Relaxed structures: ZrTi3Si8

In ZrTi3Si8, every Ti atom was replaced by Hf, Ta or W. Each began in the structure of ZrTi3Si8, and the atoms and the lattice relaxed within its symmetry.

ZrTi3Si8 (Amm2), relaxed in PBEsol (CP2K):
{"group": "Amm2", "cell": {"a": 7.181, "b": 3.574, "c": 13.761}, "sites": [["Si", "2a", 0, 0, 0.4383], ["Si", "2a", 0, 0, 0.7565], ["Si", "2b", 0.5, 0, 0.435], ["Si", "2b", 0.5, 0, 0.7505], ["Si", "4c", 0.2537, 0, 0.2534], ["Si", "4c", 0.2592, 0, 0.5544], ["Ti", "2b", 0.5, 0, 0.1054], ["Ti", "4c", 0.252, 0, 0.8975], ["Zr", "2a", 0, 0, 0.1035]]}

ZrHf3Si8 (Amm2), relaxed in PBE (VASP):
{"group": "Amm2", "cell": {"a": 7.33, "b": 3.689, "c": 14.629}, "sites": [["Hf", "2b", 0.5, 0, 0.8945], ["Hf", "4c", 0.2502, 0, 0.1053], ["Si", "2a", 0, 0, 0.2494], ["Si", "2a", 0, 0, 0.5547], ["Si", "2b", 0.5, 0, 0.2501], ["Si", "2b", 0.5, 0, 0.5544], ["Si", "4c", 0.2506, 0, 0.7491], ["Si", "4c", 0.2508, 0, 0.4467], ["Zr", "2a", 0, 0, 0.8946]]}

ZrHf3Si8 (Amm2), relaxed in PBEsol (CP2K):
{"group": "Amm2", "cell": {"a": 7.29, "b": 3.669, "c": 14.48}, "sites": [["Hf", "2b", 0.5, 0, 0.8948], ["Hf", "4c", 0.2502, 0, 0.105], ["Si", "2a", 0, 0, 0.2496], ["Si", "2a", 0, 0, 0.5557], ["Si", "2b", 0.5, 0, 0.2501], ["Si", "2b", 0.5, 0, 0.5555], ["Si", "4c", 0.2506, 0, 0.7492], ["Si", "4c", 0.2508, 0, 0.4454], ["Zr", "2a", 0, 0, 0.8951]]}

ZrTa3Si8 (Amm2), relaxed in PBE (VASP):
{"group": "Amm2", "cell": {"a": 7.21, "b": 3.604, "c": 14.326}, "sites": [["Si", "2a", 0, 0, 0.2465], ["Si", "2a", 0, 0, 0.5574], ["Si", "2b", 0.5, 0, 0.2499], ["Si", "2b", 0.5, 0, 0.5608], ["Si", "4c", 0.251, 0, 0.748], ["Si", "4c", 0.2577, 0, 0.4449], ["Ta", "2b", 0.5, 0, 0.8887], ["Ta", "4c", 0.2531, 0, 0.1084], ["Zr", "2a", 0, 0, 0.894]]}

ZrTa3Si8 (Amm2), relaxed in PBEsol (CP2K):
{"group": "Amm2", "cell": {"a": 7.198, "b": 3.591, "c": 14.134}, "sites": [["Si", "2a", 0, 0, 0.4413], ["Si", "2a", 0, 0, 0.7538], ["Si", "2b", 0.5, 0, 0.4386], ["Si", "2b", 0.5, 0, 0.75], ["Si", "4c", 0.2511, 0, 0.2518], ["Si", "4c", 0.257, 0, 0.5562], ["Ta", "2b", 0.5, 0, 0.11], ["Ta", "4c", 0.2538, 0, 0.8925], ["Zr", "2a", 0, 0, 0.1053]]}

ZrW3Si8 (Amm2), relaxed in PBE (VASP):
{"group": "Amm2", "cell": {"a": 8.303, "b": 3.341, "c": 12.851}, "sites": [["Si", "2a", 0, 0, 0.4254], ["Si", "2a", 0, 0, 0.7836], ["Si", "2b", 0.5, 0, 0.4409], ["Si", "2b", 0.5, 0, 0.7511], ["Si", "4c", 0.2569, 0, 0.5564], ["Si", "4c", 0.2583, 0, 0.2432], ["W", "2b", 0.5, 0, 0.1014], ["W", "4c", 0.2833, 0, 0.8984], ["Zr", "2a", 0, 0, 0.1014]]}

ZrW3Si8 (Amm2), relaxed in PBEsol (CP2K):
{"group": "Amm2", "cell": {"a": 8.31, "b": 3.298, "c": 12.726}, "sites": [["Si", "2a", 0, 0, 0.4261], ["Si", "2a", 0, 0, 0.7817], ["Si", "2b", 0.5, 0, 0.4379], ["Si", "2b", 0.5, 0, 0.7539], ["Si", "4c", 0.2567, 0, 0.2425], ["Si", "4c", 0.2578, 0, 0.5583], ["W", "2b", 0.5, 0, 0.1009], ["W", "4c", 0.2773, 0, 0.899], ["Zr", "2a", 0, 0, 0.1]]}

ZrW3Si8 (Amm2), held on the lattice of ZrTi3Si8, relaxed in r2SCAN (VASP):
{"group": "Amm2", "cell": {"a": 7.177, "b": 3.574, "c": 13.909}, "sites": [["Si", "2a", 0, 0, 0.251], ["Si", "2a", 0, 0, 0.554], ["Si", "2b", 0.5, 0, 0.2366], ["Si", "2b", 0.5, 0, 0.579], ["Si", "4c", 0.2469, 0, 0.7452], ["Si", "4c", 0.28, 0, 0.4472], ["W", "2b", 0.5, 0, 0.872], ["W", "4c", 0.2282, 0, 0.112], ["Zr", "2a", 0, 0, 0.8987]]}

ZrW3Si8 (Amm2), held on the lattice of ZrTi3Si8, relaxed in PBE (VASP):
{"group": "Amm2", "cell": {"a": 7.204, "b": 3.592, "c": 13.901}, "sites": [["Si", "2a", 0, 0, 0.4439], ["Si", "2a", 0, 0, 0.7492], ["Si", "2b", 0.5, 0, 0.4242], ["Si", "2b", 0.5, 0, 0.761], ["Si", "4c", 0.2469, 0, 0.254], ["Si", "4c", 0.275, 0, 0.5549], ["W", "2b", 0.5, 0, 0.1251], ["W", "4c", 0.2314, 0, 0.8885], ["Zr", "2a", 0, 0, 0.1016]]}

ZrW3Si8 (Amm2), held on the lattice of ZrTi3Si8, relaxed in PBEsol (CP2K):
{"group": "Amm2", "cell": {"a": 7.182, "b": 3.575, "c": 13.758}, "sites": [["Si", "2a", 0, 0, 0.4426], ["Si", "2a", 0, 0, 0.7492], ["Si", "2b", 0.5, 0, 0.4247], ["Si", "2b", 0.5, 0, 0.7612], ["Si", "4c", 0.247, 0, 0.2535], ["Si", "4c", 0.2728, 0, 0.5561], ["W", "2b", 0.5, 0, 0.1234], ["W", "4c", 0.2312, 0, 0.8893], ["Zr", "2a", 0, 0, 0.1011]]}
